Relaxed structures: BaC2N2S2

One point defect at a time was put into BaC2N2S2: C vacancy; N vacancy; N-on-S antisite. The perfect cell has 28 atoms. Its lattice was held, and the atoms relaxed.

BaC2N2S2 (C2/c), relaxed in r2SCAN (VASP):
{"group": "C2/c", "cell": {"a": 10.435, "b": 6.832, "c": 8.523, "beta": 90.64}, "sites": [["Ba", "4e", 0, 0.103, 0.75], ["C", "8f", 0.1207, 0.3575, 0.3926], ["N", "8f", 0.0623, 0.2233, 0.443], ["S", "8f", 0.2014, 0.4613, 0.8214]]}

BaC2N2S2 (C2/c), relaxed in PBEsol (VASP):
{"group": "C2/c", "cell": {"a": 10.414, "b": 6.712, "c": 8.407, "beta": 90.07}, "sites": [["Ba", "4e", 0, 0.102, 0.75], ["C", "8f", 0.1226, 0.3595, 0.1083], ["N", "8f", 0.0633, 0.2222, 0.0568], ["S", "8f", 0.2042, 0.4559, 0.6808]]}

A neutral C vacancy in BaC2N2S2 (C2/c), 28-atom cell, spin-polarized, relaxed in r2SCAN (VASP):
27
Lattice="0 6.8323 0 10.4318 0 0.2415 -5.1134 -3.4162 -8.6429" pbc="T T T"
N -4.484 1.898 -8.193
N 0.798 -1.533 -8.012
C -3.889 1.008 -7.688
C 1.398 -2.467 -7.601
S -3.073 -0.19 -6.963
S 2.228 3.097 -7.029
Ba 0.048 0.658 -6.362
Ba 5.341 4.105 -6.284
S 3.206 -0.284 -5.723
S -1.45 3.967 -5.478
C 4.039 0.956 -5.096
N -0.74 -1.615 -4.882
N 4.643 1.874 -4.654
N 0.686 1.45 -3.749
N 5.87 4.891 -3.612
C 1.283 2.388 -3.346
C 6.469 -1.005 -3.207
S 2.107 3.662 -2.781
S 7.301 0.263 -2.637
Ba -0.064 -0.794 -2.214
Ba 5.181 2.68 -1.978
S 3.065 0.231 -1.433
S 8.316 3.591 -1.358
C 3.902 5.835 -0.791
C 9.18 2.377 -0.721
N 9.808 1.478 -0.276
N 4.503 4.922 -0.335

A neutral C vacancy in BaC2N2S2 (C2/c), 28-atom cell, spin-polarized, relaxed in PBEsol (VASP):
27
Lattice="0 6.7116 0 10.4129 0 0.1761 -5.0534 -3.3558 -8.4939" pbc="T T T"
N -4.396 1.871 -8.047
N 0.843 -1.512 -7.917
C 1.446 -2.452 -7.504
C -3.806 0.968 -7.541
S 2.276 2.991 -6.931
S -3.002 -0.242 -6.817
Ba 0.08 0.62 -6.277
Ba 5.341 4.018 -6.232
S 3.19 -0.329 -5.67
S -1.412 3.901 -5.389
C 4.03 0.914 -5.054
N -0.698 -1.565 -4.782
N 4.641 1.838 -4.617
N 0.71 1.432 -3.712
N 5.915 4.795 -3.613
C 1.318 2.371 -3.306
C 6.516 -0.968 -3.218
S 7.347 0.31 -2.668
S 2.152 3.639 -2.74
Ba -0.04 -0.765 -2.181
Ba 5.189 2.64 -1.991
S 3.041 0.269 -1.442
S 8.275 3.573 -1.401
C 9.137 2.353 -0.769
C 3.876 5.743 -0.809
N 4.478 4.82 -0.358
N 9.765 1.444 -0.327

A neutral N vacancy in BaC2N2S2 (C2/c), 28-atom cell, spin-polarized, relaxed in r2SCAN (VASP):
27
Lattice="0 6.8323 0 10.4318 0 0.2415 -5.1134 -3.4162 -8.6429" pbc="T T T"
N -4.478 1.895 -8.182
N 0.751 -1.531 -7.981
C -3.895 0.977 -7.713
C 1.349 -2.471 -7.578
S -3.091 -0.26 -7.045
S 2.167 3.084 -7.011
Ba -0.039 0.677 -6.342
Ba 5.282 4.086 -6.297
S 3.162 -0.275 -5.754
S -1.69 3.761 -5.541
C 4.017 0.939 -5.108
C -0.877 -1.823 -4.966
N 4.638 1.841 -4.656
N 0.676 1.435 -3.737
N 5.848 4.863 -3.621
C 6.478 -1.035 -3.258
C 1.289 2.368 -3.346
S 7.365 0.225 -2.76
S 2.14 3.631 -2.796
Ba -0.005 -0.83 -2.201
Ba 5.211 2.647 -1.981
S 3.096 0.202 -1.485
S 8.309 3.604 -1.307
C 3.919 5.809 -0.82
C 9.156 2.355 -0.719
N 9.77 1.433 -0.303
N 4.512 4.899 -0.349

A neutral N vacancy in BaC2N2S2 (C2/c), 28-atom cell, spin-polarized, relaxed in PBEsol (VASP):
27
Lattice="0 6.7116 0 10.4129 0 0.1761 -5.0534 -3.3558 -8.4939" pbc="T T T"
N -4.386 1.858 -8.029
N 0.789 -1.521 -7.885
C -3.806 0.927 -7.563
C 1.397 -2.464 -7.483
S -3.008 -0.319 -6.897
S 2.225 2.97 -6.927
Ba 0.002 0.635 -6.27
Ba 5.289 3.994 -6.244
S 3.146 -0.326 -5.702
S -1.704 3.729 -5.329
C 4.007 0.892 -5.067
C -0.864 -1.719 -4.831
N 4.635 1.8 -4.618
N 0.697 1.418 -3.707
N 5.884 4.766 -3.616
C 6.53 -0.998 -3.296
C 1.323 2.354 -3.319
S 7.441 0.273 -2.876
S 2.187 3.615 -2.779
Ba 0.022 -0.796 -2.155
Ba 5.229 2.598 -1.999
S 3.08 0.233 -1.507
S 8.265 3.598 -1.324
C 3.901 5.71 -0.852
C 9.109 2.337 -0.751
N 4.495 4.789 -0.385
N 9.725 1.403 -0.345
